Crystal record: Ba2LaAl3O9 (P-3m1)

Ba2LaAl3O9 was derived from Ba2LaFe3O9 (P-3m1) by replacing Fe by Al.

The geometry is from LDA (VASP, 520 eV cutoff) under symmetry constraints. Values from the machine-learned potential PET-OMat-S follow a separate relaxation.

Computing times, on virtual CPUs of a shared server
Method | k-points | One run
LDA (VASP) | 7×7×5 | 3.6 min on 2 CPUs
PET-OMat-S | n/a | under 1 s on 1 CPU
One run is the wall time to compute the 15-atom cell from scratch, at fixed geometry with those k-points, plus any analysis of its bands, orbitals and charges, which differs between methods.

The density of states is a broadened average over interpolated bands, and can be 20% or more from the value at the Fermi level itself. The orbitals' densities at the program's own Fermi level add up to more than the LDA density of states. Two such values in three are over 10% too low, and some by half.

{"space_group": "P-3m1 (No. 164)", "abc_angstrom": [5.421, 5.421, 6.615], "angles": [90, 90, 120], "sites": [["O", "6i", 0.1623, 0.3247, 0.3229], ["O", "3e", 0, 0.5, 0], ["Al", "1b", 0, 0, 0.5], ["Al", "2d", 0.3333, 0.6667, 0.1637], ["Ba", "2d", 0.6667, 0.3333, 0.3389], ["La", "1a", 0, 0, 0]]}

Method | Formation energy (eV/atom) | Volume per atom (Å³) | Bulk modulus (GPa) | Density of states within 0.4 eV of E_F (states/eV per atom)
LDA | −3.212 | 11.22 | n/a | 0.54
PET-OMat-S | n/a | 11.93 | 156 | n/a

It has no band gap in LDA, and the states at the Fermi level are mainly O p.

At 0 K, PET-OMat-S finds no imaginary vibration at the zone centre.